Computed properties of FeMnPt4Ni4 (P4mm)

This crystal was derived from FeCoPt4Ni4 (P4mm; itself made from NiPt by substitution) by replacing Co by Mn.

We optimised the atoms and lattice with plane-wave r2SCAN in our DFT code, keeping the symmetry. For comparison we relaxed it with the hybrid HSE06 (our DFT code) and PBEsol (our DFT code).

Computing times, on virtual CPUs of a shared AMD EPYC server
Method | k-points | One run
r2SCAN (our DFT code) | 12×12×2 | 3.4 min on 2 CPUs
PBEsol (our DFT code) | 12×12×2 | 2.2 min on 2 CPUs
rMS-RPBEl (VASP) | 12×12×2 | not given
r2SCAN+rVV10 (our DFT code) | 12×12×2 | 3.4 min on 1 CPU
HSE06 (our DFT code) | 11×11×2 | 2 min on 16 CPUs
HSE12s (our DFT code) | 11×11×2 | 1.7 min on 16 CPUs
PBEsol+DMFT (w2dynamics) | 12×12×2 | not given
One run is the wall time to compute the 10-atom cell from scratch, at fixed geometry with those k-points, plus any analysis of its bands, orbitals and charges, which differs between methods. DMFT's k-points and times are for primitive cells, which can have fewer atoms, and one run covers its bands and all the iterations of its loop.

r2SCAN tends to overstate a metal's moments. The formation energy's elemental references include antiferromagnetic fcc Mn. HSE06 tends to make a metal's bands too wide and its moments too large, so a GGA is often nearer to measurement. The density of states is a broadened average over interpolated bands, and can be 20% or more from the value at the Fermi level itself. Bulk FeMnPt4Ni4 was computed with parallel spins. At its relaxed geometry under PBEsol, the lower of two antiparallel starts ends about 35 meV per magnetic atom lower, so the moment, gap and stability given are not the ground state's. That test may not hold for r2SCAN, which finds much larger moments.

Method | Formation energy (eV/atom) | Spin moment per atom (μB) | Volume per atom (Å³) | Density of states at E_F (states/eV per atom)
r2SCAN | −0.219 | 1.19 | 13.12 | 0.77
HSE06 | −0.386 | 1.33 | 13.56 | 0.33
PBEsol | −0.093 | 0.88 | 12.60 | 1.37

It has no band gap in r2SCAN, and the states at the Fermi level are mainly Ni d and Pt d. It has none in HSE06 either. Dynamical mean-field theory (PBEsol+DMFT in w2dynamics; U = 6.6 eV and J = 0.82 eV on Fe d; U = 6 eV and J = 0.76 eV on Mn d; U = 8.5 eV and J = 0.93 eV on Ni d) describes the paramagnet at 600 K. Such results depend on U and J. The paramagnet is a bad metal, in which d electrons of Fe and Mn scatter too strongly to form quasiparticles, so it has no mass enhancement. It has unscreened d moments of up to 3.9 μB.

At 0 K, the machine-learned potential PET-OMat-S finds no imaginary vibration at the zone centre.

The crystal is tetragonal, P4mm (No. 99), with a = 2.747 Å, c = 17.385 Å. Its sites are Fe 1a (0, 0, 0.3967); Mn 1b (1/2, 1/2, 0.6942); Ni 1b (1/2, 1/2, 0.1071), 1b (1/2, 1/2, 0.3106), 1b (1/2, 1/2, 0.4819), 1b (1/2, 1/2, 0.9059); Pt 1a (0, 0, 0.0070), 1a (0, 0, 0.2071), 1a (0, 0, 0.5858), 1a (0, 0, 0.8038).